Relaxed structures: SrZrO3

In SrZrO3, a fraction x of the Sr atoms was replaced by Ba. Every composition used one cell of 20 atoms with 4 of these sites, and the atoms and the lattice relaxed.

Ba3SrZr4O12 (Pm), relaxed in PBE (VASP):
{"group": "Pm", "cell": {"a": 5.952, "b": 8.389, "c": 5.958, "beta": 90.33}, "sites": [["Ba", "1a", 0.4967, 0, 0.0046], ["Ba", "1a", 0.9991, 0, 0.4995], ["Ba", "1b", 0.5021, 0.5, 0.9998], ["O", "1a", 0.5168, 0, 0.5399], ["O", "1a", 0.9814, 0, 0.9639], ["O", "1b", 0.0164, 0.5, 0.0548], ["O", "1b", 0.4678, 0.5, 0.4613], ["O", "2c", 0.2449, 0.2224, 0.2544], ["O", "2c", 0.2537, 0.2647, 0.7539], ["O", "2c", 0.7417, 0.2407, 0.242], ["O", "2c", 0.7622, 0.2857, 0.7373], ["Sr", "1b", 0.0123, 0.5, 0.5], ["Zr", "2c", 0.0001, 0.2521, 0.0004], ["Zr", "2c", 0.5012, 0.2519, 0.5002]]}

BaZrO3 (Imma), relaxed in PBE (VASP) (doubtful):
{"group": "Imma", "cell": {"a": 5.976, "b": 8.446, "c": 5.981}, "sites": [["Ba", "4e", 0, 0.25, 0.4998], ["O", "4e", 0, 0.25, 0.9767], ["O", "8g", 0.25, 0.0118, 0.25], ["Zr", "4a", 0, 0, 0]]}
